Monoclinic NaLiMn2Se4 from first principles

NaLiMn2Se4 was derived from NaLiMn2Te4 (Pm; itself made from NaMnTe2 by substitution) by replacing Te by Se.

How was it computed?
We optimised the atoms and lattice with plane-wave PBE in Quantum ESPRESSO, keeping the symmetry. We then ran LAK (VASP) on the result. For comparison we relaxed it with the machine-learned potential MACE-MPA-0.

Computing times, on virtual CPUs of a shared server
Method | k-points | One run
PBE (Quantum ESPRESSO) | 5×9×5 | 5 min on 8 CPUs
LAK (VASP) | 5×9×5 | not given
HSE06 (VASP) | 3×5×3 | not given
MACE-MPA-0 | n/a | under 1 s on 1 CPU
One run is the wall time to compute the 8-atom cell from scratch, at fixed geometry with those k-points, plus any analysis of its bands, orbitals and charges, which differs between methods.

A machine-learned potential finds that this structure, once disturbed, distorts and gains at least 55 meV per atom. The density of states is a broadened average over interpolated bands, and can be 20% or more from the value at the Fermi level itself. The formation energy's elemental references include antiferromagnetic fcc Mn. The spins were started parallel, and another order may lie lower. A review of the runs doubts the density of states from PBE (Quantum ESPRESSO), as the average over energy may be far from the value at the Fermi level itself, and can even change the other way.

Where are the atoms?
{"space_group": "Pm (No. 6)", "abc_angstrom": [6.87, 4.031, 6.893], "angles": [90, 90.18, 90], "sites": [["Li", "1a", 0.0491, 0, 0.986], ["Na", "1b", 0.0579, 0.5, 0.5046], ["Mn", "1a", 0.6083, 0, 0.3318], ["Mn", "1b", 0.5894, 0.5, 0.8374], ["Se", "1a", 0.2772, 0, 0.2896], ["Se", "1b", 0.7555, 0.5, 0.1669], ["Se", "1b", 0.2538, 0.5, 0.8777], ["Se", "1a", 0.7408, 0, 0.6727]]}

What is known of its stability?
At 0 K, MACE-MPA-0 finds a vibration that is very soft or unstable.

What does the calculation predict?
Property | Method and value
Formation energy (eV/atom) | PBE gives −0.567, MACE-MPA-0 gives −0.584
Spin moment per atom (μB) | PBE gives 1.00, LAK gives 1.00
Volume per atom (Å³) | PBE gives 23.86, MACE-MPA-0 gives 24.03
Density of states at E_F (states/eV per atom) | PBE gives 0.42, LAK gives 0.35

It has no band gap in PBE, and the states at the Fermi level are mainly Se p and Mn d.